Relaxed structures: Ge2AsP

The amount of Si in a sheet of Ge2AsP was varied, by putting it in place of one As atom (site 3 of 3) in cells of 36 and 24 atoms. In each cell the atoms and the in-plane lattice relaxed.

A sheet of Ge2AsP, relaxed in PBE (GPAW):
12
Lattice="11.0723 0.0013 0 -0.6301 3.6807 0 0 0 18.0106" pbc="T T F"
P 8.273 1.416 6.519
As 0.903 0.155 7.15
As 4.579 2.678 7.115
Ge 6.964 3.087 7.613
Ge 10.212 1.748 7.833
Ge 4.526 0.775 8.704
Ge 2.151 0.368 9.323
Ge 6.868 3.07 10.102
Ge 10.195 1.745 10.323
P 5.83 0.998 10.695
P 1.406 2.135 10.76
As 8.85 3.409 11.559

Si substituting for As (site 3 of 3) in a sheet of Ge2AsP, 11.1% Si, spin-polarized, relaxed in PBE (GPAW):
36
Lattice="1.8983 -11.0881 0 9.826 7.3888 0 0 0 18.0106" pbc="T T F"
P 8.888 -2.261 6.503
P 8.282 1.418 6.522
P 7.63 5.089 6.503
As 2.173 -7.205 7.145
As 5.856 -4.704 7.108
As 1.551 -3.571 7.145
As 5.199 -0.997 7.133
As 4.572 2.67 7.133
Si 0.79 0.135 7.385
Ge 8.245 -4.295 7.593
Ge 7.588 -0.594 7.61
Ge 6.959 3.085 7.61
Ge 10.847 -1.904 7.77
Ge 10.226 1.751 7.835
Ge 9.596 5.404 7.77
Ge 5.803 -6.611 8.699
Ge 5.172 -2.923 8.699
Ge 4.535 0.776 8.739
Ge 3.428 -7.019 9.327
Ge 2.796 -3.329 9.327
Ge 2.174 0.372 9.368
Ge 8.153 -4.311 10.08
Ge 7.516 -0.615 10.1
Ge 6.884 3.08 10.1
Ge 10.862 -1.934 10.287
Ge 10.217 1.749 10.323
Ge 9.6 5.437 10.287
P 7.119 -6.385 10.684
P 6.488 -2.699 10.684
P 5.862 1.004 10.711
P 3.314 -8.921 10.78
P 2.676 -5.248 10.758
P 2.056 -1.573 10.78
As 10.161 -3.967 11.5
As 9.508 -0.281 11.543
As 8.873 3.428 11.543

Si substituting for As (site 3 of 3) in a sheet of Ge2AsP, 16.7% Si, spin-polarized, relaxed in PBE (GPAW):
24
Lattice="11.0935 -0.0073 0 -1.2684 7.4085 0 0 0 18.0106" pbc="T T F"
P 8.254 1.429 6.505
P 7.622 5.102 6.505
As 4.558 2.678 7.132
As 0.287 3.863 7.143
As 3.947 6.401 7.127
Si 0.794 0.136 7.379
Ge 6.942 3.093 7.603
Ge 6.339 6.805 7.598
Ge 10.216 1.778 7.77
Ge 9.589 5.426 7.769
Ge 4.542 0.773 8.729
Ge 3.903 4.484 8.705
Ge 1.531 4.078 9.337
Ge 2.178 0.37 9.364
Ge 6.884 3.085 10.093
Ge 6.258 6.789 10.086
Ge 10.237 1.756 10.286
Ge 9.603 5.455 10.285
P 5.872 1.001 10.7
P 5.224 4.711 10.689
P 1.422 2.167 10.78
P 0.789 5.839 10.784
As 8.886 3.429 11.518
As 8.266 7.133 11.504
